Relaxed structures: Ni3P

In Ni3P, every Ni atom was replaced by Fe or Pt. Each began in the structure of Ni3P, and the atoms and the lattice relaxed within its symmetry.

Ni3P (I-4), relaxed in PBE:
{"group": "I-4", "cell": {"a": 8.958, "c": 4.381}, "sites": [["Ni", "8g", 0.0326, 0.6345, 0.9759], ["Ni", "8g", 0.0771, 0.1122, 0.7579], ["Ni", "8g", 0.168, 0.2206, 0.246], ["P", "8g", 0.0486, 0.7146, 0.4804]]}

Fe3P (I-4), spin-polarized, relaxed in PBE:
{"group": "I-4", "cell": {"a": 9.044, "c": 4.373}, "sites": [["Fe", "8g", 0.0309, 0.6373, 0.9902], ["Fe", "8g", 0.0786, 0.1058, 0.7659], ["Fe", "8g", 0.1701, 0.2202, 0.242], ["P", "8g", 0.0449, 0.7092, 0.4937]]}

Fe3P (I-4), spin-polarized, relaxed in r2SCAN:
{"group": "I-4", "cell": {"a": 9.102, "c": 4.397}, "sites": [["Fe", "8g", 0.0282, 0.1381, 0.2484], ["Fe", "8g", 0.0816, 0.6035, 0.0122], ["Fe", "8g", 0.1699, 0.7177, 0.49], ["P", "8g", 0.0437, 0.2063, 0.7474]]}

Pt3P (I-4), unstable to distortion according to a learned potential, relaxed in PBE:
{"group": "I-4", "cell": {"a": 11.575, "c": 3.737}, "sites": [["P", "8g", 0.0788, 0.7494, 0.4989], ["Pt", "8g", 0.0228, 0.6317, 0.9797], ["Pt", "8g", 0.0552, 0.1148, 0.7584], ["Pt", "8g", 0.1631, 0.2486, 0.2604]]}

Pt3P (I-4), unstable to distortion according to a learned potential, relaxed in r2SCAN:
{"group": "I-4", "cell": {"a": 11.525, "c": 3.696}, "sites": [["P", "8g", 0.0791, 0.2497, 0.7529], ["Pt", "8g", 0.0226, 0.1317, 0.2316], ["Pt", "8g", 0.0555, 0.6145, 0.0078], ["Pt", "8g", 0.1632, 0.7485, 0.5096]]}
